Relaxed structures: K2YBiS4

One point defect at a time was put into K2YBiS4: K vacancy (site 2 of 2); Y-on-K antisite (site 2 of 2); Y vacancy. The perfect cell has 32 atoms. Its lattice was held, and the atoms relaxed.

A neutral K vacancy (site 2 of 2) in K2YBiS4 (P2/m), 32-atom cell, relaxed in r2SCAN:
{"group": "C2/m", "cell": {"a": 14.223, "b": 16.327, "c": 8.744, "beta": 123.06}, "sites": [["Bi", "8j", 0.2486, 0.1244, 0.4982], ["K", "2b", 0, 0.5, 0], ["K", "4g", 0, 0.2444, 0], ["K", "8j", 0.2419, 0.122, 0.9994], ["S", "4i", 0.2305, 0.5, 0.6999], ["S", "4i", 0.2322, 0, 0.7092], ["S", "8j", 0.0106, 0.375, 0.2936], ["S", "8j", 0.017, 0.1259, 0.3038], ["S", "8j", 0.2325, 0.2507, 0.7092], ["Y", "2c", 0, 0, 0.5], ["Y", "2d", 0, 0.5, 0.5], ["Y", "4h", 0, 0.2505, 0.5]]}

A neutral K vacancy (site 2 of 2) in K2YBiS4 (P2/m), 32-atom cell, relaxed in PBEsol:
{"group": "C2/m", "cell": {"a": 14.089, "b": 16.157, "c": 8.663, "beta": 123.08}, "sites": [["Bi", "8j", 0.2491, 0.1245, 0.4988], ["K", "2b", 0, 0.5, 0], ["K", "4g", 0, 0.2441, 0], ["K", "8j", 0.242, 0.122, 0.9995], ["S", "4i", 0.2302, 0.5, 0.7011], ["S", "4i", 0.2323, 0, 0.71], ["S", "8j", 0.0105, 0.375, 0.2934], ["S", "8j", 0.0164, 0.1258, 0.3032], ["S", "8j", 0.2324, 0.2506, 0.71], ["Y", "2c", 0, 0, 0.5], ["Y", "2d", 0, 0.5, 0.5], ["Y", "4h", 0, 0.2503, 0.5]]}

A neutral Y-on-K antisite (site 2 of 2) in K2YBiS4 (P2/m), 32-atom cell, spin-polarized, relaxed in r2SCAN:
{"group": "C2/m", "cell": {"a": 14.223, "b": 16.327, "c": 8.744, "beta": 123.06}, "sites": [["Bi", "8j", 0.2486, 0.1251, 0.4952], ["K", "2b", 0, 0.5, 0], ["K", "4g", 0, 0.2523, 0], ["K", "8j", 0.2453, 0.3731, 0.9998], ["S", "4i", 0.2325, 0, 0.702], ["S", "4i", 0.2421, 0, 0.2535], ["S", "8j", 0.0069, 0.1172, 0.2689], ["S", "8j", 0.014, 0.3749, 0.3024], ["S", "8j", 0.2295, 0.2462, 0.7038], ["Y", "2a", 0, 0, 0], ["Y", "2c", 0, 0, 0.5], ["Y", "2d", 0, 0.5, 0.5], ["Y", "4h", 0, 0.246, 0.5]]}

A neutral Y-on-K antisite (site 2 of 2) in K2YBiS4 (P2/m), 32-atom cell, spin-polarized, relaxed in PBEsol:
{"group": "C2/m", "cell": {"a": 14.089, "b": 16.157, "c": 8.663, "beta": 123.08}, "sites": [["Bi", "8j", 0.2493, 0.1251, 0.4955], ["K", "2b", 0, 0.5, 0], ["K", "4g", 0, 0.252, 0], ["K", "8j", 0.2459, 0.3733, 0.9996], ["S", "4i", 0.2327, 0, 0.7034], ["S", "4i", 0.2423, 0, 0.2539], ["S", "8j", 0.0072, 0.1169, 0.2685], ["S", "8j", 0.0132, 0.3744, 0.3017], ["S", "8j", 0.2297, 0.2462, 0.7052], ["Y", "2a", 0, 0, 0], ["Y", "2c", 0, 0, 0.5], ["Y", "2d", 0, 0.5, 0.5], ["Y", "4h", 0, 0.2455, 0.5]]}

A neutral Y vacancy in K2YBiS4 (P2/m), 32-atom cell, relaxed in r2SCAN:
{"group": "C2/m", "cell": {"a": 14.223, "b": 16.327, "c": 8.744, "beta": 123.06}, "sites": [["Bi", "8j", 0.2417, 0.3766, 0.5012], ["K", "2a", 0, 0, 0], ["K", "2b", 0, 0.5, 0], ["K", "4g", 0, 0.2392, 0], ["K", "8j", 0.2401, 0.3791, 0.9919], ["S", "4i", 0.2346, 0, 0.7034], ["S", "4i", 0.2437, 0.5, 0.7049], ["S", "8j", 0.0102, 0.1239, 0.2982], ["S", "8j", 0.0231, 0.3636, 0.2881], ["S", "8j", 0.2309, 0.254, 0.7115], ["Y", "2c", 0, 0, 0.5], ["Y", "4h", 0, 0.2525, 0.5]]}

A neutral Y vacancy in K2YBiS4 (P2/m), 32-atom cell, relaxed in PBEsol:
{"group": "C2/m", "cell": {"a": 14.089, "b": 16.157, "c": 8.663, "beta": 123.08}, "sites": [["Bi", "8j", 0.2436, 0.3763, 0.5016], ["K", "2a", 0, 0, 0], ["K", "2b", 0, 0.5, 0], ["K", "4g", 0, 0.2395, 0], ["K", "8j", 0.2407, 0.3789, 0.9913], ["S", "4i", 0.2338, 0, 0.7045], ["S", "4i", 0.2438, 0.5, 0.7069], ["S", "8j", 0.0108, 0.1239, 0.2986], ["S", "8j", 0.0221, 0.3631, 0.2873], ["S", "8j", 0.231, 0.2527, 0.7116], ["Y", "2c", 0, 0, 0.5], ["Y", "4h", 0, 0.2527, 0.5]]}
